BeZnSi2Bi4 (I-4)

This crystal was derived from BeZnSi2As4 (I-4) by replacing As by Bi.

Our DFT code relaxed the cell in r2SCAN, with our DFT code's soft PAW datasets, plane waves to 500 eV, Gaussian smearing of 0.02 eV. A copy was also relaxed with the hybrid HSE06 (our DFT code) and PBEsol (our DFT code).

Computing times, on virtual CPUs of a shared AMD EPYC server
Method | k-points | One run
r2SCAN (our DFT code) | 6×6×6 | 79 s on 1 CPU
PBEsol (our DFT code) | 6×6×6 | 53 s on 1 CPU
r2SCAN+SOC (our DFT code) | 6×6×6 | 1.7 min on 2 CPUs
HSE06 (our DFT code) | 3×3×3 | 76 s on 1 CPU
SCAN0 (VASP) | 3×3×3 | not given
One run is the wall time to compute the 8-atom cell from scratch, at fixed geometry with those k-points, plus any analysis of its bands, orbitals and charges, which differs between methods. Semilocal runs correct the energies, forces and stresses of HSE06 (our DFT code) and SCAN0 (VASP) for a coarse k-mesh, and a single run's time leaves them out.

Spin-orbit coupling is left out of the properties listed below, though the crystal holds Bi. The HSE06 k-mesh is coarse, which can put its gap about 0.1 eV off.

Property | Method and value
Band gap (eV) | r2SCAN gives 0.00, HSE06 gives 0.17, PBEsol gives 0.00
Formation energy (eV/atom) | r2SCAN gives 0.252, HSE06 gives 0.234, PBEsol gives 0.294
Volume per atom (Å³) | r2SCAN gives 28.90, HSE06 gives 28.56, PBEsol gives 28.43
Bulk modulus (GPa) | PBEsol gives 48
Shear modulus (GPa) | PBEsol gives 25
Debye temperature from elasticity (K) | PBEsol gives 205

It has no band gap in r2SCAN. SCAN0 typically makes a semiconductor's gap 0.7 eV too wide. The hybrid SCAN0 in the program VASP disagrees on the band gap, giving 0.76 eV.

At 0 K, r2SCAN finds no imaginary vibration at the zone centre. In r2SCAN it is unstable against its elements.

The crystal is tetragonal (I-4). Its primitive cell in extended XYZ format, in Å:
8
Lattice="-3.0692 3.0692 6.1353 3.0692 -3.0692 6.1353 3.0692 3.0692 -6.1353" pbc="T T T"
Be 0 0 0
Si 0 0 6.135
Si 0 3.069 3.068
Zn 3.069 0 3.068
Bi 1.463 4.672 -1.482
Bi 1.602 1.607 7.617
Bi 1.607 -1.602 4.653
Bi 1.467 1.463 1.482